Crystal record: PdNi6Si4 (P3m1)

This crystal was modelled from PdNi6Ge4 (P3m1; itself made from Ni7Ge4 by substitution) by replacing Ge by Si.

Structure relaxed by r2SCAN in the program VASP. Relaxed separately: PBEsol (VASP) and the machine-learned potential MACE-MPA-0.

Computing times, on virtual CPUs of a shared Intel Xeon server
Method | k-points | One run
r2SCAN (VASP) | 9×9×3 | not given
r2SCAN (GPAW) | 9×9×3 | 4.3 min on 8 CPUs
PBEsol (VASP) | 9×9×3 | not given
r2SCAN-L (VASP) | 9×9×3 | not given
MACE-MPA-0 | n/a | under 1 s on 1 CPU
PBEsol+DMFT (w2dynamics) | 12×12×4 | not given
One run is the wall time to compute the 11-atom cell from scratch, at fixed geometry with those k-points, plus any analysis of its bands, orbitals and charges, which differs between methods. DMFT's k-points and times are for primitive cells, which can have fewer atoms, and one run covers its bands and all the iterations of its loop.

A machine-learned potential finds that this structure, once disturbed, distorts and gains at least 74 meV per atom. The properties listed below are for a state with no moment on Ni. The density of states is a broadened average over interpolated bands, and can be 20% or more from the value at the Fermi level itself.

The crystal is trigonal (P3m1). Its primitive cell in extended XYZ format, in Å:
11
Lattice="3.8448 0 0 -1.9224 3.3297 0 0 0 10.2946" pbc="T T T"
Ni 0 0 3.901
Ni 0 0 8.946
Ni 0 0 0.967
Ni 0 0 6.467
Ni 1.922 1.11 5.241
Ni 0 2.22 7.748
Si 1.922 1.11 2.956
Si 1.922 1.11 7.774
Si 0 2.22 10.125
Si 0 2.22 5.334
Pd 0 2.22 2.31

Property | r2SCAN | PBEsol | MACE-MPA-0
Formation energy (eV/atom) | −0.386 | −0.482 | −0.412
Volume per atom (Å³) | 11.98 | 11.85 | 12.35
Bulk modulus (GPa) | n/a | n/a | 163
Density of states within 0.4 eV of E_F (states/eV per atom) | 0.48 | 0.50 | n/a

It has no band gap in r2SCAN, and the states at the Fermi level are mainly Ni d. Dynamical mean-field theory (PBEsol+DMFT in w2dynamics; U = 8.5 eV and J = 0.93 eV on Ni d) describes the paramagnet at 600 K. Such results depend on U and J. The paramagnet is a Fermi liquid. It has a mass enhancement of 1.3 and no large unscreened d moment.

At 0 K, MACE-MPA-0 finds it unstable, with imaginary vibration in a supercell of 44 atoms (down to 39i cm⁻¹).